Relaxed structures: Ca3SiO5

In Ca3SiO5, one Ca atom in 9 (site 3 of 3) was replaced by Na or Cu. All runs used one cell of 27 atoms, in which the atoms and the lattice relaxed.

Ca3SiO5 (R3m), relaxed in PBE (GPAW):
{"group": "R3m", "cell": {"a": 7.189, "c": 25.475}, "sites": [["Ca", "9b", 0.0006, 0.5003, 0.9982], ["Ca", "9b", 0.033, 0.5165, 0.2212], ["Ca", "9b", 0.1832, 0.3664, 0.1093], ["O", "3a", 0, 0, 0.1475], ["O", "3a", 0, 0, 0.3844], ["O", "3a", 0, 0, 0.4998], ["O", "3a", 0, 0, 0.6138], ["O", "3a", 0, 0, 0.714], ["O", "3a", 0, 0, 0.9267], ["O", "9b", 0.0821, 0.541, 0.6814], ["O", "9b", 0.0843, 0.5422, 0.9032], ["O", "9b", 0.2073, 0.4147, 0.4657], ["Si", "3a", 0, 0, 0.2135], ["Si", "3a", 0, 0, 0.7785], ["Si", "3a", 0, 0, 0.9926]]}

Na substituting for Ca (site 3 of 3) in Ca3SiO5 (R3m), 1 in 9, spin-polarized, relaxed in PBE (GPAW):
27
Lattice="3.6166 6.2802 0.0092 -3.6305 6.2882 0 0.0155 -4.1832 8.2658" pbc="T T T"
Ca 1.739 9.388 0.069
Si 0.012 0.007 0.189
O -0.024 4.178 1.384
O 0.007 0.004 1.873
O 2.264 2.871 2.337
O -0.012 6.814 2.337
O -2.286 2.872 2.409
Ca 1.707 5.178 2.725
Ca -0.019 2.231 2.841
Ca -1.708 5.156 2.841
Si -0.037 8.363 2.947
O 0.055 4.224 3.966
O -0.104 8.324 4.61
O 2.303 5.522 4.975
O 0.065 1.604 5.08
O -2.209 5.542 5.08
Si 0.036 0.021 5.545
Na -1.737 3.189 5.539
Ca 1.677 3.249 5.551
Ca 0.022 6.116 5.551
O 0.092 4.245 7.007
O -0.04 -0.023 7.205
O -2.243 2.897 7.95
O 2.278 2.878 7.92
O 0 6.822 7.92
Ca -0.034 2.175 8.205
Ca -1.764 5.172 8.205

Cu substituting for Ca (site 3 of 3) in Ca3SiO5 (R3m), 1 in 9, spin-polarized, relaxed in PBE (GPAW):
27
Lattice="3.507 6.2309 0.1228 -3.6426 6.3092 0 0.1903 -4.0962 8.3045" pbc="T T T"
Si 0.007 0.004 0.083
Ca 1.597 9.334 0.239
O -0.022 4.193 1.421
O 0.105 0.061 1.757
O 2.197 2.84 2.448
O -2.271 2.895 2.386
O -0.084 6.791 2.448
Ca 1.606 5.133 2.779
Ca -0.061 2.292 2.941
Ca -1.688 5.11 2.941
Si -0.119 8.344 3.052
O -0.042 4.182 4.344
O -0.139 8.332 4.706
O 2.33 5.551 4.952
O 0.179 1.664 5.167
O -2.112 5.632 5.167
Si 0.115 0.066 5.562
Ca 1.817 3.295 5.66
Ca 0.119 6.235 5.66
Cu -1.146 3.545 5.869
O -0.055 -0.032 7.193
O 0.153 4.294 7.153
O -2.108 2.989 7.723
O 2.312 2.897 8.02
O 0.022 6.863 8.02
Ca 1.845 -1.001 8.342
Ca 0.056 2.099 8.342
